Au3Sn2 (Fdd2)

The starting structure is a calculated one from the Alexandria database (agm003287632).

How was it computed?
r2SCAN: meta-GGA DFT (VASP), gave the structure
PBEsol: plane-wave DFT (GPAW), relaxed for itself
PET-OMat-S: machine-learned potential, relaxed for itself

Computing times, on virtual CPUs of a shared Intel Xeon server
Method | k-points | One run
r2SCAN (VASP) | 6×6×6 | not given
r2SCAN (GPAW) | 6×6×6 | 15 min on 8 CPUs
PBEsol (GPAW) | 6×6×6 | 3.9 min on 8 CPUs
OFR2 (VASP) | 6×6×6 | not given
PET-OMat-S | n/a | under 1 s on 1 CPU
One run is the wall time to compute the 10-atom cell from scratch, at fixed geometry with those k-points, plus any analysis of its bands, orbitals and charges, which differs between methods.

The density of states is a broadened average over interpolated bands, and can be 20% or more from the value at the Fermi level itself.

What does the calculation predict?
Method | Formation energy (eV/atom) | Volume per atom (Å³) | Bulk modulus (GPa) | Density of states at E_F (states/eV per atom)
r2SCAN | −0.050 | 21.16 | n/a | 0.28
PBEsol | −0.146 | 20.62 | n/a | 0.29
PET-OMat-S | −0.128 | 21.73 | 81 | n/a

It has no band gap in r2SCAN.

What is known of its stability?
At 0 K, PET-OMat-S finds no imaginary vibration in a supercell of 80 atoms.

Where are the atoms?
The crystal is orthorhombic (Fdd2). Its primitive cell in extended XYZ format, in Å:
10
Lattice="0 7.026 3.4701 4.34 0 3.4701 4.34 7.026 0" pbc="T T T"
Sn 4.894 11.145 4.004
Sn 3.786 2.907 4.004
Sn 5.956 7.632 2.269
Sn 2.724 6.42 2.269
Au 4.34 7.026 0.023
Au 2.17 3.513 1.758
Au 4.555 5.609 4.287
Au 4.125 8.443 4.287
Au 6.295 9.122 6.022
Au 6.725 11.956 6.022